Relaxed structures: Ni2PAs

Biaxial strain was applied to Ni2PAs in the (100) plane. Positive strain is tensile. Indices refer to the conventional cell of the ordered crystal (C2/m). The atoms and the rest of the lattice relaxed, so that the only stress is the imposed one.

Ni2PAs (C2/m), +0.8% biaxial strain in the (100) plane, relaxed in PBEsol:
{"group": "C2/m", "cell": {"a": 11.429, "b": 3.518, "c": 6.106, "beta": 121.37}, "sites": [["As", "4i", 0.1332, 0.5, 0.2932], ["Ni", "2a", 0, 0, 0], ["Ni", "2d", 0, 0.5, 0.5], ["Ni", "4i", 0.245, 0.5, 0.7965], ["P", "4i", 0.1084, 0, 0.7773]]}

Ni2PAs (C2/m), +1.6% biaxial strain in the (100) plane, relaxed in PBEsol:
{"group": "C2/m", "cell": {"a": 11.379, "b": 3.546, "c": 6.155, "beta": 121.56}, "sites": [["As", "4i", 0.1327, 0.5, 0.2914], ["Ni", "2a", 0, 0, 0], ["Ni", "2d", 0, 0.5, 0.5], ["Ni", "4i", 0.2453, 0.5, 0.7983], ["P", "4i", 0.1082, 0, 0.7768]]}

Ni2PAs (C2/m), +2.4% biaxial strain in the (100) plane, relaxed in PBEsol:
{"group": "C2/m", "cell": {"a": 11.324, "b": 3.574, "c": 6.203, "beta": 121.7}, "sites": [["As", "4i", 0.1322, 0.5, 0.2895], ["Ni", "2a", 0, 0, 0], ["Ni", "2d", 0, 0.5, 0.5], ["Ni", "4i", 0.2456, 0.5, 0.8007], ["P", "4i", 0.1079, 0, 0.7761]]}

Ni2PAs (C2/m), +2.4% biaxial strain in the (100) plane, other dimensions held, relaxed in PBEsol:
{"group": "C2/m", "cell": {"a": 11.554, "b": 3.574, "c": 6.203, "beta": 121.74}, "sites": [["As", "4i", 0.1323, 0.5, 0.2906], ["Ni", "2a", 0, 0, 0], ["Ni", "2d", 0, 0.5, 0.5], ["Ni", "4i", 0.2451, 0.5, 0.8], ["P", "4i", 0.108, 0, 0.7772]]}
